Relaxed structures: ScAgHfSe4

In ScAgHfSe4, every Se atom was replaced by S or Te. Each began in the structure of ScAgHfSe4, and the atoms and the lattice relaxed within its symmetry.

ScAgHfTe4 (Imma), relaxed in PBEsol (GPAW):
{"group": "Imma", "cell": {"a": 8.308, "b": 8.415, "c": 11.87}, "sites": [["Ag", "4e", 0, 0.25, 0.623], ["Hf", "4c", 0.25, 0.25, 0.25], ["Sc", "4a", 0, 0, 0], ["Te", "8h", 0, 0.0127, 0.2455], ["Te", "8i", 0.2379, 0.25, 0.0094]]}

ScAgHfS4 (Imma), held on the lattice of ScAgHfSe4, relaxed in r2SCAN (VASP):
{"group": "Imma", "cell": {"a": 7.864, "b": 7.95, "c": 11.216}, "sites": [["Ag", "4e", 0, 0.25, 0.6142], ["Hf", "4c", 0.25, 0.25, 0.25], ["S", "8h", 0, 0.0306, 0.242], ["S", "8i", 0.226, 0.25, 0.0195], ["Sc", "4a", 0, 0, 0]]}

ScAgHfS4 (Imma), held on the lattice of ScAgHfSe4, relaxed in PBEsol (GPAW):
{"group": "Imma", "cell": {"a": 7.784, "b": 7.86, "c": 11.093}, "sites": [["Ag", "4e", 0, 0.25, 0.6159], ["Hf", "4c", 0.25, 0.25, 0.25], ["S", "8h", 0, 0.0273, 0.2424], ["S", "8i", 0.2273, 0.25, 0.0176], ["Sc", "4a", 0, 0, 0]]}
